Relaxed structures: HfMoN

In HfMoN, every Hf atom was replaced by Ti, Nb or Ta. Each began in the structure of HfMoN, and the atoms and the lattice relaxed within its symmetry.

HfMoN (P3m1), relaxed in TPSS (VASP):
{"group": "P3m1", "cell": {"a": 3.147, "c": 4.799}, "sites": [["Hf", "1b", "1/3", "2/3", 0.252], ["Mo", "1c", "2/3", "1/3", 0.7544], ["N", "1a", 0, 0, 0.9936]]}

TiMoN (P3m1), relaxed in LDA (SIESTA):
{"group": "P3m1", "cell": {"a": 2.978, "c": 4.603}, "sites": [["Mo", "1c", "2/3", "1/3", 0.7476], ["N", "1a", 0, 0, 0.0069], ["Ti", "1b", "1/3", "2/3", 0.2455]]}

NbMoN (P3m1), relaxed in TPSS (VASP):
{"group": "P3m1", "cell": {"a": 3.088, "c": 4.762}, "sites": [["Mo", "1c", "2/3", "1/3", 0.7508], ["N", "1a", 0, 0, 0.9914], ["Nb", "1b", "1/3", "2/3", 0.2578]]}

NbMoN (P3m1), relaxed in LDA (SIESTA):
{"group": "P3m1", "cell": {"a": 3.078, "c": 4.619}, "sites": [["Mo", "1c", "2/3", "1/3", 0.7557], ["N", "1a", 0, 0, 0.9941], ["Nb", "1b", "1/3", "2/3", 0.2502]]}

TaMoN (P3m1), relaxed in TPSS (VASP):
{"group": "P3m1", "cell": {"a": 3.074, "c": 4.736}, "sites": [["Mo", "1c", "2/3", "1/3", 0.7451], ["N", "1a", 0, 0, 0.9977], ["Ta", "1b", "1/3", "2/3", 0.2573]]}

TaMoN (P3m1), relaxed in LDA (SIESTA):
{"group": "P3m1", "cell": {"a": 3.053, "c": 4.632}, "sites": [["Mo", "1c", "2/3", "1/3", 0.7479], ["N", "1a", 0, 0, 0.9982], ["Ta", "1b", "1/3", "2/3", 0.2538]]}

TaMoN (P3m1), held on the lattice of HfMoN, relaxed in PBEsol (VASP):
{"group": "P3m1", "cell": {"a": 3.126, "c": 4.76}, "sites": [["Mo", "1c", "2/3", "1/3", 0.7545], ["N", "1a", 0, 0, 0.9974], ["Ta", "1b", "1/3", "2/3", 0.2481]]}

TaMoN (P3m1), held on the lattice of HfMoN, relaxed in TPSS (VASP):
{"group": "P3m1", "cell": {"a": 3.147, "c": 4.799}, "sites": [["Mo", "1c", "2/3", "1/3", 0.7495], ["N", "1a", 0, 0, 0.9992], ["Ta", "1b", "1/3", "2/3", 0.2513]]}

TaMoN (P3m1), held on the lattice of HfMoN, relaxed in LDA (SIESTA):
{"group": "P3m1", "cell": {"a": 3.108, "c": 4.729}, "sites": [["Mo", "1c", "2/3", "1/3", 0.7523], ["N", "1a", 0, 0, 0.9991], ["Ta", "1b", "1/3", "2/3", 0.2486]]}
